Relaxed structures: Al4Zr2C5

The amount of In in Al4Zr2C5 was varied, by putting it in place of one Al atom (site 2 of 2) in cells of 33 and 11 atoms. In each cell the atoms and the lattice relaxed.

In substituting for Al (site 2 of 2) in Al4Zr2C5 (R-3m), 8.33% In, relaxed in r2SCAN (VASP):
33
Lattice="0 -5.8127 0.0002 -5.034 -2.9064 0.0004 -1.6772 -0.9683 -13.808" pbc="T T T"
Al -3.355 -5.813 -12.827
Al -5.033 -2.906 -12.83
Al -1.678 -2.906 -12.828
C -5.033 -4.853 -12.523
C -1.686 -4.839 -12.523
C -3.347 -1.932 -12.523
Al -5.034 -4.847 -10.587
Al -1.681 -4.842 -10.587
Al -3.353 -1.936 -10.586
C -3.356 -5.813 -9.69
C -5.033 -2.906 -9.698
C -1.678 -2.906 -9.69
Zr -5.038 -6.778 -8.295
Zr -3.355 -3.88 -8.295
Zr -1.673 -0.966 -8.295
C -5.033 -4.844 -6.95
C -1.678 -4.844 -6.95
C -3.355 -1.937 -6.927
Zr -3.355 -5.811 -5.577
Zr -5.035 -2.907 -5.578
Zr -1.676 -2.907 -5.577
C -5.131 -6.724 -4.206
C -3.355 -3.988 -4.206
C -1.58 -0.912 -4.207
Al -5.033 -4.844 -3.239
Al -1.677 -4.844 -3.239
In -3.355 -1.937 -3.187
C -5.034 -4.844 -1.27
C -1.678 -4.844 -1.27
C -3.356 -1.938 -1.088
Al -5.05 -6.772 -0.859
Al -3.356 -3.894 -0.859
Al -1.661 -0.959 -0.859

In substituting for Al (site 2 of 2) in Al4Zr2C5 (R-3m), 8.33% In, relaxed in PBEsol (VASP):
33
Lattice="-0.0002 -5.7939 0.0002 -5.0179 -2.8971 0.0004 -1.6718 -0.9652 -13.7533" pbc="T T T"
Al -3.345 -5.794 -12.759
Al -5.017 -2.897 -12.764
Al -1.672 -2.896 -12.759
C -5.017 -4.837 -12.465
C -1.679 -4.823 -12.466
C -3.337 -1.927 -12.465
Al -5.018 -4.831 -10.518
Al -1.675 -4.827 -10.519
Al -3.342 -1.93 -10.517
C -3.345 -5.795 -9.636
C -5.017 -2.896 -9.644
C -1.673 -2.896 -9.637
Zr -1.667 -0.963 -8.25
Zr -5.023 -6.757 -8.25
Zr -3.345 -3.868 -8.25
C -5.018 -4.828 -6.921
C -1.672 -4.828 -6.921
C -3.345 -1.931 -6.9
Zr -3.345 -5.794 -5.569
Zr -5.017 -2.897 -5.57
Zr -1.672 -2.897 -5.569
C -5.11 -6.706 -4.206
C -3.345 -3.969 -4.206
C -1.58 -0.912 -4.207
Al -5.018 -4.828 -3.252
Al -1.672 -4.828 -3.252
In -3.345 -1.931 -3.198
C -5.018 -4.828 -1.276
C -1.673 -4.828 -1.276
C -3.345 -1.931 -1.096
Al -5.035 -6.75 -0.868
Al -3.345 -3.883 -0.868
Al -1.656 -0.956 -0.868

In substituting for Al (site 2 of 2) in Al4Zr2C5 (R-3m), 25% In, relaxed in r2SCAN (VASP):
11
Lattice="-1.6922 -2.9309 0 1.6922 -2.9309 0 -1.6922 0.977 14.0897" pbc="T T T"
Al 0 -1.954 1.094
C 0 -3.908 1.366
Al 0 -3.908 3.31
C 0 -1.954 4.178
Zr -1.692 -2.931 5.59
C 0 -3.908 6.919
Zr 0 -1.954 8.308
C -1.692 -2.931 9.588
In -1.692 -0.977 10.816
C -1.692 -0.977 12.98
Al -1.692 -2.931 13.343

In substituting for Al (site 2 of 2) in Al4Zr2C5 (R-3m), 25% In, relaxed in PBEsol (VASP):
11
Lattice="-1.6862 -2.9206 0 1.6862 -2.9206 0 -1.6862 0.9735 14.0119" pbc="T T T"
Al 0 -1.947 1.101
C 0 -3.894 1.364
Al 0 -3.894 3.315
C 0 -1.947 4.175
Zr -1.686 -2.921 5.57
C 0 -3.894 6.888
Zr 0 -1.947 8.251
C -1.686 -2.921 9.525
In -1.686 -0.974 10.735
C -1.686 -0.974 12.891
Al -1.686 -2.921 13.251
